Relaxed structures: GaTe

In GaTe, one Ga atom in 16 was replaced by C, Fe or In. All runs used one cell of 32 atoms, in which the atoms and the lattice relaxed.

GaTe (P63/mmc), relaxed in rVV10:
{"group": "P6_3/mmc", "cell": {"a": 4.162, "c": 16.894}, "sites": [["Ga", "4f", "1/3", "2/3", 0.1766], ["Te", "4f", "1/3", "2/3", 0.6008]]}

C substituting for Ga in GaTe (P63/mmc), 1 in 16, relaxed in rVV10:
{"group": "P3m1", "cell": {"a": 8.266, "c": 16.717}, "sites": [["C", "1a", 0, 0, 0.1714], ["Ga", "1a", 0, 0, 0.2961], ["Ga", "1c", "2/3", "1/3", 0.6767], ["Ga", "1c", "2/3", "1/3", 0.8257], ["Ga", "3d", 0.1668, 0.3335, 0.6772], ["Ga", "3d", 0.1669, 0.3337, 0.8252], ["Ga", "3d", 0.503, 0.006, 0.3245], ["Ga", "3d", 0.5049, 0.0098, 0.1777], ["Te", "1a", 0, 0, 0.6], ["Te", "1a", 0, 0, 0.9021], ["Te", "1c", "2/3", "1/3", 0.094], ["Te", "1c", "2/3", "1/3", 0.4058], ["Te", "3d", 0.0011, 0.5006, 0.9033], ["Te", "3d", 0.0011, 0.5006, 0.5993], ["Te", "3d", 0.1505, 0.301, 0.1118], ["Te", "3d", 0.1588, 0.3175, 0.3904]]}

Fe substituting for Ga in GaTe (P63/mmc), 1 in 16, spin-polarized, relaxed in rVV10:
{"group": "P3m1", "cell": {"a": 8.342, "c": 16.715}, "sites": [["Fe", "1a", 0, 0, 0.1616], ["Ga", "1a", 0, 0, 0.3102], ["Ga", "1c", "2/3", "1/3", 0.6762], ["Ga", "1c", "2/3", "1/3", 0.8249], ["Ga", "3d", 0.0003, 0.5001, 0.1771], ["Ga", "3d", 0.0018, 0.5009, 0.326], ["Ga", "3d", 0.1671, 0.3343, 0.6765], ["Ga", "3d", 0.1672, 0.3344, 0.8248], ["Te", "1a", 0, 0, 0.6009], ["Te", "1a", 0, 0, 0.9001], ["Te", "1c", "2/3", "1/3", 0.1019], ["Te", "1c", "2/3", "1/3", 0.401], ["Te", "3d", 0.0002, 0.5001, 0.5996], ["Te", "3d", 0.1634, 0.3267, 0.398], ["Te", "3d", 0.1653, 0.3307, 0.1041], ["Te", "3d", 0.5001, 0.0001, 0.9016]]}

In substituting for Ga in GaTe (P63/mmc), 1 in 16, relaxed in rVV10:
{"group": "P3m1", "cell": {"a": 8.355, "c": 16.955}, "sites": [["Ga", "1a", 0, 0, 0.3337], ["Ga", "1c", "2/3", "1/3", 0.6766], ["Ga", "1c", "2/3", "1/3", 0.8226], ["Ga", "3d", 0.0022, 0.5011, 0.3228], ["Ga", "3d", 0.004, 0.502, 0.1758], ["Ga", "3d", 0.1666, 0.3333, 0.8229], ["Ga", "3d", 0.1667, 0.3335, 0.6766], ["In", "1a", 0, 0, 0.1792], ["Te", "1a", 0, 0, 0.6014], ["Te", "1a", 0, 0, 0.8983], ["Te", "1c", "2/3", "1/3", 0.1031], ["Te", "1c", "2/3", "1/3", 0.3966], ["Te", "3d", 0.1695, 0.3391, 0.4022], ["Te", "3d", 0.1723, 0.3447, 0.0965], ["Te", "3d", 0.5002, 0.0003, 0.6014], ["Te", "3d", 0.5003, 0.0006, 0.8979]]}
